Relaxed structures: HfTiSnS6

A uniaxial stress strained HfTiSnS6 along [11-20]. Positive strain is tensile. The atoms and the rest of the lattice relaxed, so that the only stress is the imposed one.

HfTiSnS6 (R-3), relaxed in HSE06+D3 (VASP):
{"group": "R-3", "cell": {"a": 6.175, "c": 36.172}, "sites": [["Hf", "6c", 0, 0, 0.1667], ["S", "18f", 0.0002, 0.3361, 0.5408], ["S", "18f", 0.0007, 0.6532, 0.9617], ["Sn", "3a", 0, 0, 0], ["Sn", "3b", 0, 0, 0.5], ["Ti", "6c", 0, 0, 0.3339]]}

HfTiSnS6 (R-3), relaxed in rev-vdW-DF2 (VASP):
{"group": "R-3", "cell": {"a": 6.21, "c": 34.943}, "sites": [["Hf", "6c", 0, 0, 0.1667], ["S", "18f", 0.0001, 0.339, 0.5428], ["S", "18f", 0.0046, 0.6532, 0.9597], ["Sn", "3a", 0, 0, 0], ["Sn", "3b", 0, 0, 0.5], ["Ti", "6c", 0, 0, 0.3384]]}

HfTiSnS6 (R-3), relaxed in r2SCAN+D3(BJ) (VASP):
{"group": "R-3", "cell": {"a": 6.2, "c": 35.131}, "sites": [["Hf", "6c", 0, 0, 0.1667], ["S", "18f", 0.0002, 0.3367, 0.542], ["S", "18f", 0.0029, 0.6551, 0.9604], ["Sn", "3a", 0, 0, 0], ["Sn", "3b", 0, 0, 0.5], ["Ti", "6c", 0, 0, 0.3365]]}

HfTiSnS6 (R-3), +0.75% uniaxial strain along [11-20], relaxed in HSE06+D3 (VASP):
{"group": "P-1", "cell": {"a": 6.177, "b": 6.178, "c": 12.554, "alpha": 75.89, "beta": 75.82, "gamma": 60.47}, "sites": [["Hf", "2i", 0.3332, 0.3332, 0.0001], ["S", "2i", 0.0405, 0.3767, 0.8778], ["S", "2i", 0.1138, 0.8089, 0.6149], ["S", "2i", 0.1918, 0.5371, 0.3854], ["S", "2i", 0.2955, 0.9588, 0.1222], ["S", "2i", 0.3764, 0.7047, 0.8779], ["S", "2i", 0.4625, 0.1147, 0.6147], ["Sn", "1a", 0, 0, 0], ["Sn", "1h", 0.5, 0.5, 0.5], ["Ti", "2i", 0.1654, 0.1656, 0.5021]]}

HfTiSnS6 (R-3), +0.75% uniaxial strain along [11-20], relaxed in rev-vdW-DF2 (VASP):
{"group": "P-1", "cell": {"a": 6.212, "b": 6.212, "c": 12.161, "alpha": 75.23, "beta": 75.33, "gamma": 60.47}, "sites": [["Hf", "2i", 0.1668, 0.1667, 0.4999], ["S", "2i", 0.0356, 0.6938, 0.8793], ["S", "2i", 0.1183, 0.4574, 0.6284], ["S", "2i", 0.2039, 0.8816, 0.3716], ["S", "2i", 0.3067, 0.608, 0.1209], ["S", "2i", 0.3908, 0.0363, 0.8794], ["S", "2i", 0.4568, 0.7962, 0.6283], ["Sn", "1a", 0, 0, 0], ["Sn", "1h", 0.5, 0.5, 0.5], ["Ti", "2i", 0.3383, 0.3398, 0.9846]]}

HfTiSnS6 (R-3), +0.75% uniaxial strain along [11-20], relaxed in r2SCAN+D3(BJ) (VASP):
{"group": "P-1", "cell": {"a": 6.202, "b": 6.203, "c": 12.228, "alpha": 75.31, "beta": 75.42, "gamma": 60.47}, "sites": [["Hf", "2i", 0.1668, 0.1668, 0.4998], ["S", "2i", 0.0363, 0.6951, 0.8815], ["S", "2i", 0.1216, 0.458, 0.6257], ["S", "2i", 0.2052, 0.8784, 0.3743], ["S", "2i", 0.3056, 0.6121, 0.1187], ["S", "2i", 0.3867, 0.037, 0.8816], ["S", "2i", 0.4577, 0.7948, 0.6257], ["Sn", "1a", 0, 0, 0], ["Sn", "1h", 0.5, 0.5, 0.5], ["Ti", "2i", 0.3367, 0.3379, 0.9896]]}

HfTiSnS6 (R-3), +1.5% uniaxial strain along [11-20], relaxed in HSE06+D3 (VASP):
{"group": "P-1", "cell": {"a": 6.18, "b": 6.181, "c": 12.534, "alpha": 75.96, "beta": 75.85, "gamma": 60.93}, "sites": [["Hf", "2i", 0.3332, 0.3332, 0.0001], ["S", "2i", 0.04, 0.3767, 0.878], ["S", "2i", 0.1133, 0.8094, 0.615], ["S", "2i", 0.192, 0.5372, 0.3857], ["S", "2i", 0.2958, 0.9585, 0.122], ["S", "2i", 0.3761, 0.7048, 0.878], ["S", "2i", 0.4625, 0.1153, 0.6144], ["Sn", "1a", 0, 0, 0], ["Sn", "1h", 0.5, 0.5, 0.5], ["Ti", "2i", 0.1648, 0.165, 0.5018]]}

HfTiSnS6 (R-3), +1.5% uniaxial strain along [11-20], relaxed in rev-vdW-DF2 (VASP):
{"group": "P-1", "cell": {"a": 6.215, "b": 6.216, "c": 12.14, "alpha": 75.23, "beta": 75.41, "gamma": 60.94}, "sites": [["Hf", "2i", 0.1668, 0.1668, 0.4999], ["S", "2i", 0.0354, 0.6939, 0.8795], ["S", "2i", 0.1183, 0.4577, 0.6282], ["S", "2i", 0.2038, 0.8815, 0.3718], ["S", "2i", 0.3071, 0.6076, 0.1209], ["S", "2i", 0.3899, 0.0369, 0.8797], ["S", "2i", 0.4566, 0.7964, 0.6282], ["Sn", "1a", 0, 0, 0], ["Sn", "1h", 0.5, 0.5, 0.5], ["Ti", "2i", 0.3382, 0.3414, 0.9842]]}

HfTiSnS6 (R-3), +1.5% uniaxial strain along [11-20], relaxed in r2SCAN+D3(BJ) (VASP):
{"group": "P-1", "cell": {"a": 6.206, "b": 6.206, "c": 12.206, "alpha": 75.32, "beta": 75.52, "gamma": 60.93}, "sites": [["Hf", "2i", 0.1668, 0.1668, 0.4998], ["S", "2i", 0.0362, 0.6952, 0.8817], ["S", "2i", 0.1216, 0.4584, 0.6255], ["S", "2i", 0.2051, 0.8783, 0.3745], ["S", "2i", 0.3059, 0.6119, 0.1186], ["S", "2i", 0.3859, 0.0372, 0.8818], ["S", "2i", 0.4575, 0.7949, 0.6255], ["Sn", "1a", 0, 0, 0], ["Sn", "1h", 0.5, 0.5, 0.5], ["Ti", "2i", 0.3368, 0.3389, 0.9891]]}

HfTiSnS6 (R-3), +2.25% uniaxial strain along [11-20], relaxed in HSE06+D3 (VASP):
{"group": "P-1", "cell": {"a": 6.184, "b": 6.185, "c": 12.509, "alpha": 75.82, "beta": 76.01, "gamma": 61.39}, "sites": [["Hf", "2i", 0.1668, 0.1668, 0.4999], ["S", "2i", 0.0361, 0.6928, 0.8858], ["S", "2i", 0.1232, 0.4602, 0.6219], ["S", "2i", 0.2048, 0.8762, 0.3782], ["S", "2i", 0.3095, 0.6124, 0.115], ["S", "2i", 0.3843, 0.0369, 0.886], ["S", "2i", 0.4583, 0.7957, 0.6219], ["Sn", "1a", 0, 0, 0], ["Sn", "1h", 0.5, 0.5, 0.5], ["Ti", "2i", 0.3356, 0.3375, 0.9951]]}

HfTiSnS6 (R-3), +2.25% uniaxial strain along [11-20], relaxed in rev-vdW-DF2 (VASP):
{"group": "P-1", "cell": {"a": 6.216, "b": 6.22, "c": 12.121, "alpha": 75.23, "beta": 75.47, "gamma": 61.41}, "sites": [["Hf", "2i", 0.1668, 0.1667, 0.4999], ["S", "2i", 0.0353, 0.694, 0.8796], ["S", "2i", 0.1182, 0.4581, 0.628], ["S", "2i", 0.2039, 0.8814, 0.3719], ["S", "2i", 0.3074, 0.6073, 0.1209], ["S", "2i", 0.3888, 0.0376, 0.8802], ["S", "2i", 0.4563, 0.7965, 0.628], ["Sn", "1a", 0, 0, 0], ["Sn", "1h", 0.5, 0.5, 0.5], ["Ti", "2i", 0.3374, 0.3437, 0.9837]]}

HfTiSnS6 (R-3), +2.25% uniaxial strain along [11-20], relaxed in r2SCAN+D3(BJ) (VASP):
{"group": "P-1", "cell": {"a": 6.21, "b": 6.211, "c": 12.186, "alpha": 75.32, "beta": 75.59, "gamma": 61.38}, "sites": [["Hf", "2i", 0.1668, 0.1668, 0.4998], ["S", "2i", 0.036, 0.6954, 0.8819], ["S", "2i", 0.1216, 0.4587, 0.6254], ["S", "2i", 0.2051, 0.8782, 0.3747], ["S", "2i", 0.3062, 0.6115, 0.1186], ["S", "2i", 0.3853, 0.0376, 0.8821], ["S", "2i", 0.4574, 0.795, 0.6253], ["Sn", "1a", 0, 0, 0], ["Sn", "1h", 0.5, 0.5, 0.5], ["Ti", "2i", 0.3369, 0.3402, 0.9885]]}

HfTiSnS6 (R-3), +2.25% uniaxial strain along [11-20], other dimensions held, relaxed in HSE06+D3 (VASP):
{"group": "P-1", "cell": {"a": 6.21, "b": 6.21, "c": 12.57, "alpha": 75.86, "beta": 75.86, "gamma": 61.11}, "sites": [["Hf", "2i", 0.1668, 0.1668, 0.4999], ["S", "2i", 0.0369, 0.6918, 0.8866], ["S", "2i", 0.1231, 0.4608, 0.621], ["S", "2i", 0.2052, 0.8753, 0.379], ["S", "2i", 0.309, 0.6136, 0.1141], ["S", "2i", 0.3845, 0.0365, 0.8868], ["S", "2i", 0.4582, 0.7964, 0.6209], ["Sn", "1a", 0, 0, 0], ["Sn", "1h", 0.5, 0.5, 0.5], ["Ti", "2i", 0.3355, 0.3366, 0.9964]]}

HfTiSnS6 (R-3), +2.25% uniaxial strain along [11-20], other dimensions held, relaxed in rev-vdW-DF2 (VASP):
{"group": "P-1", "cell": {"a": 6.245, "b": 6.245, "c": 12.182, "alpha": 75.32, "beta": 75.32, "gamma": 61.11}, "sites": [["Hf", "2i", 0.1667, 0.1667, 0.4999], ["S", "2i", 0.0359, 0.693, 0.8805], ["S", "2i", 0.118, 0.459, 0.627], ["S", "2i", 0.2043, 0.8804, 0.3729], ["S", "2i", 0.3067, 0.6086, 0.1199], ["S", "2i", 0.3893, 0.0364, 0.881], ["S", "2i", 0.4562, 0.7973, 0.627], ["Sn", "1a", 0, 0, 0], ["Sn", "1h", 0.5, 0.5, 0.5], ["Ti", "2i", 0.3382, 0.3427, 0.9832]]}

HfTiSnS6 (R-3), +2.25% uniaxial strain along [11-20], other dimensions held, relaxed in r2SCAN+D3(BJ) (VASP):
{"group": "P-1", "cell": {"a": 6.235, "b": 6.235, "c": 12.246, "alpha": 75.42, "beta": 75.42, "gamma": 61.11}, "sites": [["Hf", "2i", 0.1668, 0.1668, 0.4997], ["S", "2i", 0.0365, 0.6944, 0.8827], ["S", "2i", 0.1213, 0.4595, 0.6245], ["S", "2i", 0.2056, 0.877, 0.3755], ["S", "2i", 0.3055, 0.6129, 0.1177], ["S", "2i", 0.3857, 0.0364, 0.883], ["S", "2i", 0.4569, 0.796, 0.6244], ["Sn", "1a", 0, 0, 0], ["Sn", "1h", 0.5, 0.5, 0.5], ["Ti", "2i", 0.3371, 0.3402, 0.9876]]}
